Trigonal Cu3Tl2SeS from first principles

This crystal was modelled from Pd3Tl2Se2 (R-3m) by replacing 50% of the Se by S in an ordered pattern, then replacing Pd by Cu.

Method
PBEsol: plane-wave DFT (our DFT code), gave the structure
MACE-MPA-0: machine-learned potential, relaxed for itself
r2SCAN: meta-GGA DFT (our DFT code), relaxed for itself
BEEF-vdW: plane-wave DFT (VASP), relaxed for itself

Computing times, on virtual CPUs of a shared AMD EPYC server
Method | k-points | One run
PBEsol (our DFT code) | 8×8×8 | 55 s on 1 CPU
BEEF-vdW (VASP) | 8×8×8 | not given
r2SCAN (our DFT code) | 8×8×8 | 59 s on 1 CPU
HSE06 (VASP) | 6×6×6 | not given
MACE-MPA-0 | n/a | under 1 s on 1 CPU
One run is the wall time to compute the 7-atom cell from scratch, at fixed geometry with those k-points, plus any analysis of its bands, orbitals and charges, which differs between methods. HSE06 (VASP) takes its exact exchange from every second k-point along each axis.

The formation energy's elemental references include the S8 molecule. BEEF-vdW is a GGA with nonlocal correlation for dispersion forces, fitted with surface chemistry in mind. The density of states is a broadened average over interpolated bands, and can be 20% or more from the value at the Fermi level itself.

Structure
The crystal is trigonal (R3m). Its primitive cell in extended XYZ format, in Å:
7
Lattice="2.875 1.6599 4.8083 -2.875 1.6599 4.8083 0 -3.3198 4.8083" pbc="T T T"
S 0 0 3.908
Se 0 0 10.46
Cu 0 -1.636 2.444
Cu 1.416 0.818 2.444
Cu -1.416 0.818 2.444
Tl 0 0 0.01
Tl 0 0 7.142

Stability
At 0 K, PBEsol finds no imaginary vibration at the zone centre.

Properties
Formation energy (eV/atom): PBEsol gives −0.157, MACE-MPA-0 gives −0.176, r2SCAN gives −0.220, BEEF-vdW gives −0.188
Volume per atom (Å³): PBEsol gives 19.67, MACE-MPA-0 gives 22.20, r2SCAN gives 20.84, BEEF-vdW gives 23.00
Bulk modulus (GPa): PBEsol gives 38, MACE-MPA-0 gives 23, r2SCAN gives 32
Density of states at E_F (states/eV per atom): PBEsol gives 0.24, r2SCAN gives 0.24, BEEF-vdW gives 0.31
Shear modulus (GPa): PBEsol gives 18, MACE-MPA-0 gives 9, r2SCAN gives 16
Debye temperature from elasticity (K): PBEsol gives 180, MACE-MPA-0 gives 132, r2SCAN gives 169

It has no band gap in PBEsol. It has none in HSE06 either.